CdZn5STe3Se2 (Pm)

This crystal was modelled from MgZn5SSe5 (Pm; itself made from ZnSe by substitution) by replacing 60% of the Se by Te in an ordered pattern, then replacing Mg by Cd.

HSE06: hybrid DFT (VASP), gave the structure
r2SCAN: meta-GGA DFT (VASP), relaxed for itself
PET-OMat-S: machine-learned potential, relaxed for itself

Computing times, on virtual CPUs of a shared Intel Xeon server
Method | k-points | One run
HSE06 (VASP) | 2×5×2 | not given
r2SCAN (VASP) | 3×6×2 | not given
GLLB-SC (GPAW) | 3×6×2 | 1.8 min on 2 CPUs
TASK (VASP) | 3×6×2 | not given
M08-HX (VASP) | 2×3×1 | not given
PET-OMat-S | n/a | under 1 s on 1 CPU
One run is the wall time to compute the 12-atom cell from scratch, at fixed geometry with those k-points, plus any analysis of its bands, orbitals and charges, which differs between methods. Semilocal runs correct the energies, forces and stresses of HSE06 (VASP) for a coarse k-mesh, and a single run's time leaves them out.

Spin-orbit coupling is left out of the properties listed below, though the crystal holds Te. The formation energy's elemental references include the S8 molecule. The HSE06 k-mesh is coarse, which can put its gap about 0.05 eV off.

Monoclinic, Pm (No. 6), with a = 7.289 Å, b = 4.194 Å, c = 10.318 Å, β = 90.3°
Cd 1b (0.858, 1/2, 0.6731)
S 1b (0.183, 1/2, 0.5795)
Zn 1a (0.990, 0, 0.0039), 1b (0.504, 1/2, 0.0035), 1a (0.315, 0, 0.6541), 1b (0.183, 1/2, 0.3484), 1a (0.654, 0, 0.3192)
Se 1b (0.832, 1/2, 0.9314), 1b (0.496, 1/2, 0.2454)
Te 1a (0.327, 0, 0.9107), 1a (0.005, 0, 0.2582), 1a (0.653, 0, 0.5726)

Property | Method and value
Band gap (eV) | HSE06 gives 1.65, r2SCAN gives 1.22
Formation energy (eV/atom) | HSE06 gives −0.696, r2SCAN gives −0.674, PET-OMat-S gives −0.563
Volume per atom (Å³) | HSE06 gives 26.29, r2SCAN gives 25.94, PET-OMat-S gives 26.89
Bulk modulus (GPa) | PET-OMat-S gives 47

In HSE06 the gap is direct; the valence edge is mainly Te p. M08-HX typically makes a semiconductor's gap 2.1 eV too wide. The hybrid M08-HX in the program VASP disagrees on the band gap, giving 4.04 eV. Local-orbital LDA in the program SIESTA disagrees on the band gap, giving 0.67 eV.

At 0 K, PET-OMat-S finds no imaginary vibration in a supercell of 24 atoms.